Relaxed structures: ZrTiSi2

Biaxial strain was applied to ZrTiSi2 in the (010) plane. Positive strain is tensile. Indices refer to the conventional cell of the ordered crystal (P21/m). The atoms and the rest of the lattice relaxed, so that the only stress is the imposed one.

ZrTiSi2 (P21/m), -0.5% biaxial strain in the (010) plane, relaxed in PBE (VASP):
{"group": "P2_1/m", "cell": {"a": 5.157, "b": 3.737, "c": 6.777, "beta": 91.18}, "sites": [["Si", "2e", 0.1367, 0.75, 0.5495], ["Si", "2e", 0.3501, 0.75, 0.0352], ["Ti", "2e", 0.1263, 0.25, 0.8236], ["Zr", "2e", 0.3699, 0.25, 0.3215]]}

ZrTiSi2 (P21/m), +0.5% biaxial strain in the (010) plane, relaxed in PBE (VASP):
{"group": "P2_1/m", "cell": {"a": 5.209, "b": 3.709, "c": 6.845, "beta": 91.18}, "sites": [["Si", "2e", 0.1366, 0.75, 0.5503], ["Si", "2e", 0.3504, 0.75, 0.0353], ["Ti", "2e", 0.1249, 0.25, 0.8241], ["Zr", "2e", 0.371, 0.25, 0.322]]}

ZrTiSi2 (P21/m), +1% biaxial strain in the (010) plane, relaxed in PBE (VASP):
{"group": "P2_1/m", "cell": {"a": 5.235, "b": 3.696, "c": 6.879, "beta": 91.18}, "sites": [["Si", "2e", 0.1365, 0.75, 0.5507], ["Si", "2e", 0.3505, 0.75, 0.0353], ["Ti", "2e", 0.1241, 0.25, 0.8244], ["Zr", "2e", 0.3716, 0.25, 0.3222]]}

ZrTiSi2 (P21/m), +1% biaxial strain in the (010) plane, other dimensions held, relaxed in PBE (VASP):
{"group": "P2_1/m", "cell": {"a": 5.235, "b": 3.723, "c": 6.879, "beta": 91.18}, "sites": [["Si", "2e", 0.1366, 0.75, 0.5503], ["Si", "2e", 0.3504, 0.75, 0.0354], ["Ti", "2e", 0.125, 0.25, 0.8241], ["Zr", "2e", 0.3711, 0.25, 0.3219]]}
